Relaxed structures: KInCl3

In KInCl3, a fraction x of the K atoms was replaced by Cs. Every composition used one cell of 10 atoms with 2 of these sites, and the atoms and the lattice relaxed.

KInCl3 (R3), relaxed in WC (Quantum ESPRESSO):
{"group": "R3", "cell": {"a": 7.497, "c": 19.14}, "sites": [["Cl", "9b", 0.0418, 0.4209, 0.0449], ["Cl", "9b", 0.0847, 0.7245, 0.8912], ["In", "3a", 0, 0, 0.2969], ["In", "3a", 0, 0, 0.7902], ["K", "3a", 0, 0, 0.0021], ["K", "3a", 0, 0, 0.5102]]}

KInCl3 (R3), relaxed in r2SCAN+D3(BJ)-ATM (our DFT code):
{"group": "R3", "cell": {"a": 7.566, "c": 18.748}, "sites": [["Cl", "9b", 0.0364, 0.286, 0.379], ["Cl", "9b", 0.0823, 0.7164, 0.89], ["In", "3a", 0, 0, 0.2966], ["In", "3a", 0, 0, 0.7881], ["K", "3a", 0, 0, 0.0022], ["K", "3a", 0, 0, 0.5136]]}

KInCl3 (R3), relaxed in MS0 (VASP):
{"group": "R3", "cell": {"a": 7.567, "c": 19.37}, "sites": [["Cl", "9b", 0.0325, 0.6194, 0.44], ["Cl", "9b", 0.084, 0.3814, 0.2882], ["In", "3a", 0, 0, 0.2136], ["In", "3a", 0, 0, 0.703], ["K", "3a", 0, 0, 0.0009], ["K", "3a", 0, 0, 0.49]]}

CsKIn2Cl6 (R3), relaxed in PBEsol (our DFT code):
{"group": "R3", "cell": {"a": 7.781, "c": 17.957}, "sites": [["Cl", "9b", 0.0394, 0.4559, 0.0426], ["Cl", "9b", 0.0985, 0.7243, 0.8787], ["Cs", "3a", 0, 0, 0.0417], ["In", "3a", 0, 0, 0.2915], ["In", "3a", 0, 0, 0.793], ["K", "3a", 0, 0, 0.5175]]}

CsKIn2Cl6 (R3), relaxed in WC (Quantum ESPRESSO):
{"group": "R3", "cell": {"a": 7.79, "c": 18.045}, "sites": [["Cl", "9b", 0.0389, 0.4564, 0.0424], ["Cl", "9b", 0.1001, 0.7269, 0.8787], ["Cs", "3a", 0, 0, 0.0432], ["In", "3a", 0, 0, 0.2914], ["In", "3a", 0, 0, 0.7929], ["K", "3a", 0, 0, 0.5169]]}

CsKIn2Cl6 (R3), relaxed in r2SCAN+D3(BJ)-ATM (our DFT code):
{"group": "R3", "cell": {"a": 7.859, "c": 17.791}, "sites": [["Cl", "9b", 0.042, 0.4553, 0.043], ["Cl", "9b", 0.0975, 0.719, 0.8782], ["Cs", "3a", 0, 0, 0.038], ["In", "3a", 0, 0, 0.2916], ["In", "3a", 0, 0, 0.793], ["K", "3a", 0, 0, 0.5216]]}

CsKIn2Cl6 (R3), relaxed in MS0 (VASP):
{"group": "R3", "cell": {"a": 7.893, "c": 18.191}, "sites": [["Cl", "9b", 0.0434, 0.4563, 0.0422], ["Cl", "9b", 0.098, 0.7192, 0.88], ["Cs", "3a", 0, 0, 0.0396], ["In", "3a", 0, 0, 0.2919], ["In", "3a", 0, 0, 0.7918], ["K", "3a", 0, 0, 0.5177]]}

CsKIn2Cl6 (R3), relaxed in PBEsol+D3 (SIESTA):
{"group": "R3", "cell": {"a": 7.741, "c": 17.124}, "sites": [["Cl", "9b", 0.0354, 0.4515, 0.0441], ["Cl", "9b", 0.0921, 0.7154, 0.873], ["Cs", "3a", 0, 0, 0.0335], ["In", "3a", 0, 0, 0.2907], ["In", "3a", 0, 0, 0.7942], ["K", "3a", 0, 0, 0.5382]]}

CsInCl3 (R-3), relaxed in r2SCAN (our DFT code):
{"group": "R-3", "cell": {"a": 7.858, "c": 18.722}, "sites": [["Cl", "18f", 0.0312, 0.4785, 0.7446], ["Cs", "6c", 0, 0, 0.2495], ["In", "3a", 0, 0, 0], ["In", "3b", 0, 0, 0.5]]}

CsInCl3 (R-3), relaxed in r2SCAN+D3(BJ)-ATM (our DFT code):
{"group": "R-3", "cell": {"a": 7.818, "c": 18.591}, "sites": [["Cl", "18f", 0.0302, 0.4778, 0.745], ["Cs", "6c", 0, 0, 0.2499], ["In", "3a", 0, 0, 0], ["In", "3b", 0, 0, 0.5]]}

CsInCl3 (R-3), relaxed in MS0 (VASP):
{"group": "R-3", "cell": {"a": 7.893, "c": 18.796}, "sites": [["Cl", "18f", 0.0328, 0.4754, 0.7444], ["Cs", "6c", 0, 0, 0.2493], ["In", "3a", 0, 0, 0], ["In", "3b", 0, 0, 0.5]]}
